Relaxed structures: PdNiGeSi

One point defect at a time was put into PdNiGeSi: Ge vacancy; Ge-on-Pd antisite. The perfect cell has 32 atoms. Its lattice was held, and the atoms relaxed.

A neutral Ge-on-Pd antisite in PdNiGeSi (P21/m), 32-atom cell, relaxed in PBEsol:
32
Lattice="-5.387 0 5.9804 5.4249 0 6.0129 -5.406 6.855 -0.0163" pbc="T T T"
Pd -5.451 6.092 1.135
Ni -2.733 2.69 1.742
Ge 1.428 0.857 2.399
Ge -4.386 4.245 2.492
Ge -6.533 5.988 3.448
Ge -1.127 2.581 3.464
Ni -2.67 4.238 4.136
Ni -2.698 0.857 4.374
Ni 2.622 0.857 4.426
Ge 0.132 0.857 4.845
Pd -5.315 4.24 4.874
Pd 0.091 4.329 4.89
Si -3.588 2.592 5.527
Si -8.994 5.976 5.511
Si 1.91 2.716 5.577
Si -3.496 5.853 5.561
Si -7.123 4.28 6.368
Si -1.717 4.288 6.384
Si 3.57 0.857 6.547
Si -1.947 0.857 6.597
Pd -5.435 6.148 7.043
Pd -0.029 2.42 7.059
Pd -5.433 2.477 7.132
Ni -2.7 2.775 7.714
Ni -8.106 5.794 7.698
Ni -2.714 5.878 7.739
Ge -4.367 4.323 8.489
Ge 1.29 0.857 8.554
Ge -1.175 2.54 9.47
Ge -6.581 6.029 9.454
Ni -2.651 4.331 10.133
Pd 0.036 0.857 10.851
